Relaxed structures: ZrNiSi2

Films of ZrNiSi2 with (100) faces were cut to different thicknesses. Each has the bulk's composition, and bare surfaces. Indices refer to the conventional cell of the ordered crystal (Pmn21). The in-plane lattice was held at the bulk's, and all atoms relaxed.

The (100) surface of ZrNiSi2 (Pmn21), 3.8 Å film, relaxed in PBEsol (Quantum ESPRESSO):
8
Lattice="5.6397 0 0 0 5.1732 0 0 0 14.9228" pbc="T T F"
Si 3.458 3.056 6.319
Si 1.515 4.573 6.45
Ni 3.368 0.726 6.56
Zr 0.594 1.992 6.714
Zr 5.045 4.578 8.209
Ni 2.272 3.312 8.363
Si 4.124 1.987 8.473
Si 2.182 0.469 8.603
